Relaxed structures: Ga5P3As2

Biaxial strain was applied to Ga5P3As2 in the (0001) plane. Positive strain is tensile. Indices refer to the conventional cell of the ordered crystal (R3m). On the cubic axes of the simpler crystal in which P and As aren't told apart, (0001) is of the type {111}. The atoms and the rest of the lattice relaxed, so that the only stress is the imposed one.

Ga5P3As2 (R3m), -1.2% biaxial strain in the (0001) plane, relaxed in PBE:
{"group": "R3m", "cell": {"a": 3.912, "c": 48.763}, "sites": [["As", "3a", 0, 0, 0.1498], ["As", "3a", 0, 0, 0.9506], ["Ga", "3a", 0, 0, 0.0015], ["Ga", "3a", 0, 0, 0.2007], ["Ga", "3a", 0, 0, 0.3999], ["Ga", "3a", 0, 0, 0.599], ["Ga", "3a", 0, 0, 0.7982], ["P", "3a", 0, 0, 0.3509], ["P", "3a", 0, 0, 0.5501], ["P", "3a", 0, 0, 0.7493]]}

Ga5P3As2 (R3m), +1.2% biaxial strain in the (0001) plane, relaxed in PBE:
{"group": "R3m", "cell": {"a": 4.007, "c": 48.284}, "sites": [["As", "3a", 0, 0, 0.1495], ["As", "3a", 0, 0, 0.9503], ["Ga", "3a", 0, 0, 0.0017], ["Ga", "3a", 0, 0, 0.2009], ["Ga", "3a", 0, 0, 0.4001], ["Ga", "3a", 0, 0, 0.5993], ["Ga", "3a", 0, 0, 0.7985], ["P", "3a", 0, 0, 0.3506], ["P", "3a", 0, 0, 0.5499], ["P", "3a", 0, 0, 0.7491]]}

Ga5P3As2 (R3m), +2.4% biaxial strain in the (0001) plane, relaxed in PBE:
{"group": "R3m", "cell": {"a": 4.055, "c": 48.063}, "sites": [["As", "3a", 0, 0, 0.0499], ["As", "3a", 0, 0, 0.8506], ["Ga", "3a", 0, 0, 0.2013], ["Ga", "3a", 0, 0, 0.4006], ["Ga", "3a", 0, 0, 0.5997], ["Ga", "3a", 0, 0, 0.7989], ["Ga", "3a", 0, 0, 0.9982], ["P", "3a", 0, 0, 0.251], ["P", "3a", 0, 0, 0.4502], ["P", "3a", 0, 0, 0.6495]]}

Ga5P3As2 (R3m), +2.4% biaxial strain in the (0001) plane, other dimensions held, relaxed in PBE:
{"group": "R3m", "cell": {"a": 4.055, "c": 48.518}, "sites": [["As", "3a", 0, 0, 0.0498], ["As", "3a", 0, 0, 0.8506], ["Ga", "3a", 0, 0, 0.2014], ["Ga", "3a", 0, 0, 0.4006], ["Ga", "3a", 0, 0, 0.5998], ["Ga", "3a", 0, 0, 0.799], ["Ga", "3a", 0, 0, 0.9983], ["P", "3a", 0, 0, 0.2509], ["P", "3a", 0, 0, 0.4501], ["P", "3a", 0, 0, 0.6494]]}
